Relaxed structures: CdSbSnBr

A uniaxial stress strained CdSbSnBr along [010]. Positive strain is tensile. Indices refer to the conventional cell of the ordered crystal (Pmmn). The atoms and the rest of the lattice relaxed, so that the only stress is the imposed one.

CdSbSnBr (Pmmn), -1.5% uniaxial strain along [010], relaxed in PBEsol (VASP):
{"group": "Pmmn", "origin": 2, "cell": {"a": 4.124, "b": 4.188, "c": 12.614}, "sites": [["Br", "2b", 0.25, 0.75, 0.0945], ["Cd", "2a", 0.25, 0.25, 0.5954], ["Sb", "2a", 0.25, 0.25, 0.3623], ["Sn", "2b", 0.25, 0.75, 0.8204]]}

CdSbSnBr (Pmmn), -0.75% uniaxial strain along [010], relaxed in PBEsol (VASP):
{"group": "Pmmn", "origin": 2, "cell": {"a": 4.105, "b": 4.22, "c": 12.606}, "sites": [["Br", "2b", 0.25, 0.75, 0.0949], ["Cd", "2a", 0.25, 0.25, 0.5963], ["Sb", "2a", 0.25, 0.25, 0.3627], ["Sn", "2b", 0.25, 0.75, 0.8208]]}

CdSbSnBr (Pmmn), +0.75% uniaxial strain along [010], relaxed in PBEsol (VASP):
{"group": "Pmmn", "origin": 2, "cell": {"a": 4.069, "b": 4.284, "c": 12.572}, "sites": [["Br", "2b", 0.25, 0.75, 0.0957], ["Cd", "2a", 0.25, 0.25, 0.5979], ["Sb", "2a", 0.25, 0.25, 0.3635], ["Sn", "2b", 0.25, 0.75, 0.8216]]}

CdSbSnBr (Pmmn), +1.5% uniaxial strain along [010], relaxed in PBEsol (VASP):
{"group": "Pmmn", "origin": 2, "cell": {"a": 4.053, "b": 4.316, "c": 12.552}, "sites": [["Br", "2b", 0.25, 0.75, 0.0961], ["Cd", "2a", 0.25, 0.25, 0.5986], ["Sb", "2a", 0.25, 0.25, 0.3639], ["Sn", "2b", 0.25, 0.75, 0.8221]]}

CdSbSnBr (Pmmn), +1.5% uniaxial strain along [010], other dimensions held, relaxed in PBEsol (VASP):
{"group": "Pmmn", "origin": 2, "cell": {"a": 4.085, "b": 4.316, "c": 12.594}, "sites": [["Br", "2b", 0.25, 0.75, 0.0968], ["Cd", "2a", 0.25, 0.25, 0.5981], ["Sb", "2a", 0.25, 0.25, 0.3639], ["Sn", "2b", 0.25, 0.75, 0.8212]]}
